Computed properties of Hf3ZrAl4N8 (P-3m1)

This crystal was built from ZrMoN2 (P-3m1; itself made from MoN by substitution) by replacing Mo by Al, then replacing 75% of the Zr by Hf in an ordered pattern.

Method
The geometry is from PBE (VASP, 520 eV cutoff) under symmetry constraints. Values from the machine-learned potential PET-OMat-S follow a separate relaxation.

Computing times, on virtual CPUs of a shared server
Method | k-points | One run
PBE (VASP) | 6×6×6 | 2.6 min on 2 CPUs
PET-OMat-S | n/a | under 1 s on 1 CPU
One run is the wall time to compute the 16-atom cell from scratch, at fixed geometry with those k-points, plus any analysis of its bands, orbitals and charges, which differs between methods.

The density of states is a broadened average over interpolated bands, and can be 20% or more from the value at the Fermi level itself.

Structure
The crystal is trigonal (P-3m1). Its primitive cell in POSCAR format:
Hf3ZrAl4N8
1.0
0 0 5.3599
6.0035 0 0
-3.0018 5.1992 0
N Hf Zr Al
8 3 1 4
Direct
0.217 0.3314 0.1627
0.217 0.3314 0.6686
0.2263 0.8333 0.1667
0.217 0.8373 0.6686
0.783 0.1627 0.3314
0.7737 0.1667 0.8333
0.783 0.6686 0.3314
0.783 0.6686 0.8373
0.5 0 0
0.5 0 0.5
0.5 0.5 0
0.5 0.5 0.5
0 0 0
0 0 0.5
0 0.5 0
0 0.5 0.5

Stability
At 0 K, PET-OMat-S finds no imaginary vibration in a supercell of 32 atoms.

Properties
Property | Method and value
Formation energy (eV/atom) | PBE gives −1.157, PET-OMat-S gives −1.208
Volume per atom (Å³) | PBE gives 10.46, PET-OMat-S gives 10.48
Bulk modulus (GPa) | PET-OMat-S gives 234
Density of states within 0.4 eV of E_F (states/eV per atom) | PBE gives 0.23

It has no band gap in PBE, and the states at the Fermi level are mainly Hf d, N p and Zr d.